Relaxed structures: Si6C5Ge

In Si6C5Ge, every Si atom was replaced by Sn or Pb. Each began in the structure of Si6C5Ge, and the atoms and the lattice relaxed within its symmetry.

Si6C5Ge (P3m1), unstable to distortion according to a learned potential, relaxed in LDA (GPAW):
{"group": "P3m1", "cell": {"a": 3.043, "c": 17.266}, "sites": [["C", "1a", 0, 0, 0.0217], ["C", "1a", 0, 0, 0.4571], ["C", "1b", "1/3", "2/3", 0.167], ["C", "1c", "2/3", "1/3", 0.3123], ["C", "1c", "2/3", "1/3", 0.8762], ["Ge", "1b", "1/3", "2/3", 0.6957], ["Si", "1a", 0, 0, 0.1305], ["Si", "1a", 0, 0, 0.5674], ["Si", "1b", "1/3", "2/3", 0.2759], ["Si", "1b", "1/3", "2/3", 0.8395], ["Si", "1c", "2/3", "1/3", 0.4213], ["Si", "1c", "2/3", "1/3", 0.9853]]}
